Relaxed structures: CdZnTe2

Shear strain was applied to CdZnTe2 between [1-100] and [11-20]. The strain is the decrease of the right angle between them, in hundredths of a radian. Indices refer to the conventional cell of the ordered crystal (R3m). On the cubic axes of the simpler crystal in which Zn and Cd aren't told apart, [11-20] is of the type <110> and [1-100] is of the type <211>. Only the atoms relaxed in the strained cells.

CdZnTe2 (R3m), +1.12% shear strain between [1-100] and [11-20], relaxed in PBEsol (VASP):
4
Lattice="3.826 -2.1946 0 -0.0248 -4.4322 0 -1.267 2.2089 -7.2908" pbc="T T T"
Te 2.534 -4.42 -4.679
Cd 1.267 -2.199 -3.61
Te 1.267 -2.217 -0.811
Zn 0 0 -0.015

CdZnTe2 (R3m), +2.25% shear strain between [1-100] and [11-20], relaxed in PBEsol (VASP):
4
Lattice="3.8134 -2.1729 0 -0.0499 -4.4322 0 -1.2545 2.2017 -7.2908" pbc="T T T"
Te 2.509 -4.409 -4.679
Cd 1.254 -2.182 -3.609
Te 1.255 -2.217 -0.811
Zn 0 0.001 -0.014

CdZnTe2 (R3m), +3.38% shear strain between [1-100] and [11-20], relaxed in PBEsol (VASP):
4
Lattice="3.8009 -2.1512 0 -0.0749 -4.4322 0 -1.242 2.1945 -7.2908" pbc="T T T"
Te 2.484 -4.398 -4.679
Cd 1.242 -2.165 -3.609
Te 1.242 -2.217 -0.811
Zn 0 0.001 -0.014
